Relaxed structures: PbGeSi4

One point defect at a time was put into PbGeSi4: Si vacancy (site 1 of 4); Si vacancy (site 2 of 4). The perfect cell has 24 atoms. Its lattice was held, and the atoms relaxed.

A neutral Si vacancy (site 1 of 4) in PbGeSi4 (P3m1), 24-atom cell, relaxed in r2SCAN (VASP):
{"group": "P3m1", "cell": {"a": 8.073, "c": 9.948}, "sites": [["Ge", "1c", "2/3", "1/3", 0.8135], ["Ge", "3d", 0.1579, 0.3159, 0.7934], ["Pb", "1c", "2/3", "1/3", 0.0943], ["Pb", "3d", 0.1654, 0.3308, 0.07], ["Si", "1a", 0, 0, 0.5355], ["Si", "1b", "1/3", "2/3", 0.1888], ["Si", "1b", "1/3", "2/3", 0.4265], ["Si", "3d", 0.0015, 0.5007, 0.7373], ["Si", "3d", 0.3228, 0.1614, 0.1989], ["Si", "3d", 0.3261, 0.1631, 0.4358], ["Si", "3d", 0.501, 0.002, 0.5]]}

A neutral Si vacancy (site 1 of 4) in PbGeSi4 (P3m1), 24-atom cell, relaxed in PBE (VASP):
{"group": "P3m1", "cell": {"a": 8.137, "c": 10.063}, "sites": [["Ge", "1a", 0, 0, 0.8107], ["Ge", "3d", 0.0269, 0.5135, 0.7887], ["Pb", "1a", 0, 0, 0.0942], ["Pb", "3d", 0.0021, 0.5011, 0.068], ["Si", "1b", "1/3", "2/3", 0.5368], ["Si", "1c", "2/3", "1/3", 0.1913], ["Si", "1c", "2/3", "1/3", 0.4278], ["Si", "3d", 0.1702, 0.3403, 0.4373], ["Si", "3d", 0.1729, 0.3459, 0.2017], ["Si", "3d", 0.3314, 0.1657, 0.5013], ["Si", "3d", 0.3366, 0.1683, 0.7377]]}

A neutral Si vacancy (site 2 of 4) in PbGeSi4 (P3m1), 24-atom cell, relaxed in r2SCAN (VASP):
{"group": "P3m1", "cell": {"a": 8.073, "c": 9.948}, "sites": [["Ge", "1b", "1/3", "2/3", 0.7981], ["Ge", "3d", 0.3319, 0.1659, 0.8035], ["Pb", "1b", "1/3", "2/3", 0.0757], ["Pb", "3d", 0.2907, 0.1454, 0.0831], ["Si", "1a", 0, 0, 0.4109], ["Si", "1c", "2/3", "1/3", 0.4902], ["Si", "1c", "2/3", "1/3", 0.7289], ["Si", "3d", 0.0001, 0.5, 0.4152], ["Si", "3d", 0.1651, 0.3302, 0.7236], ["Si", "3d", 0.1653, 0.3306, 0.4844], ["Si", "3d", 0.5033, 0.0066, 0.1797]]}

A neutral Si vacancy (site 2 of 4) in PbGeSi4 (P3m1), 24-atom cell, relaxed in PBE (VASP):
{"group": "P3m1", "cell": {"a": 8.137, "c": 10.063}, "sites": [["Ge", "1b", "1/3", "2/3", 0.7968], ["Ge", "3d", 0.3321, 0.1661, 0.8028], ["Pb", "1b", "1/3", "2/3", 0.0759], ["Pb", "3d", 0.2869, 0.1434, 0.0837], ["Si", "1a", 0, 0, 0.4079], ["Si", "1c", "2/3", "1/3", 0.4903], ["Si", "1c", "2/3", "1/3", 0.7275], ["Si", "3d", 0.0005, 0.5002, 0.4162], ["Si", "3d", 0.1648, 0.3297, 0.4844], ["Si", "3d", 0.1649, 0.3298, 0.7223], ["Si", "3d", 0.5044, 0.0089, 0.1819]]}
